Relaxed structures: Mo2S3Se

Biaxial strain was applied to a sheet of Mo2S3Se in its plane. Positive strain is tensile. Only the atoms relaxed in the strained cells.

A sheet of Mo2S3Se, -2.4% biaxial strain in its plane, relaxed in r2SCAN (VASP):
6
Lattice="0 -5.4334 0 3.1392 0 0 0 0 16.2989" pbc="T T F"
Se 1.57 -0.962 6.493
S 0 -3.68 6.668
Mo 1.57 -4.574 8.23
Mo 0 -1.88 8.228
S 0 -3.681 9.805
S 1.57 -0.963 9.777

A sheet of Mo2S3Se, -2.4% biaxial strain in its plane, relaxed in PBEsol (VASP):
6
Lattice="0 -5.3571 0 3.0953 0 0 0 0 16.2989" pbc="T T F"
Se 1.548 -0.949 6.484
S 0 -3.628 6.659
Mo 1.548 -4.511 8.229
Mo 0 -1.853 8.23
S 0 -3.629 9.811
S 1.548 -0.949 9.787

A sheet of Mo2S3Se, -1.2% biaxial strain in its plane, relaxed in r2SCAN (VASP):
6
Lattice="0 -5.5002 0 3.1778 0 0 0 0 16.2989" pbc="T T F"
Se 1.589 -0.974 6.508
S 0 -3.726 6.68
Mo 1.589 -4.629 8.23
Mo 0 -1.905 8.227
S 0 -3.726 9.793
S 1.589 -0.975 9.763

A sheet of Mo2S3Se, -1.2% biaxial strain in its plane, relaxed in PBEsol (VASP):
6
Lattice="0 -5.4229 0 3.1334 0 0 0 0 16.2989" pbc="T T F"
Se 1.567 -0.96 6.499
S 0 -3.673 6.672
Mo 1.567 -4.565 8.229
Mo 0 -1.877 8.229
S 0 -3.674 9.798
S 1.567 -0.961 9.772

A sheet of Mo2S3Se, +1.2% biaxial strain in its plane, relaxed in r2SCAN (VASP):
6
Lattice="0 -5.6338 0 3.255 0 0 0 0 16.2989" pbc="T T F"
Se 1.628 -0.998 6.536
S 0 -3.816 6.703
Mo 1.628 -4.738 8.229
Mo 0 -1.955 8.227
S 1.628 -0.998 9.735
S 0 -3.817 9.771

A sheet of Mo2S3Se, +1.2% biaxial strain in its plane, relaxed in PBEsol (VASP):
6
Lattice="0 -5.5547 0 3.2095 0 0 0 0 16.2989" pbc="T T F"
Se 1.605 -0.984 6.529
S 0 -3.763 6.697
Mo 1.605 -4.672 8.229
Mo 0 -1.926 8.229
S 1.605 -0.984 9.743
S 0 -3.764 9.774

A sheet of Mo2S3Se, +2.4% biaxial strain in its plane, relaxed in r2SCAN (VASP):
6
Lattice="0 -5.7006 0 3.2936 0 0 0 0 16.2989" pbc="T T F"
Se 1.647 -1.01 6.549
S 0 -3.861 6.714
Mo 1.647 -4.792 8.229
Mo 0 -1.98 8.227
S 1.647 -1.01 9.722
S 0 -3.863 9.76

A sheet of Mo2S3Se, +2.4% biaxial strain in its plane, relaxed in PBEsol (VASP):
6
Lattice="0 -5.6205 0 3.2475 0 0 0 0 16.2989" pbc="T T F"
Se 1.624 -0.995 6.542
S 0 -3.807 6.709
Mo 1.624 -4.726 8.229
Mo 0 -1.951 8.229
S 1.624 -0.995 9.729
S 0 -3.809 9.763
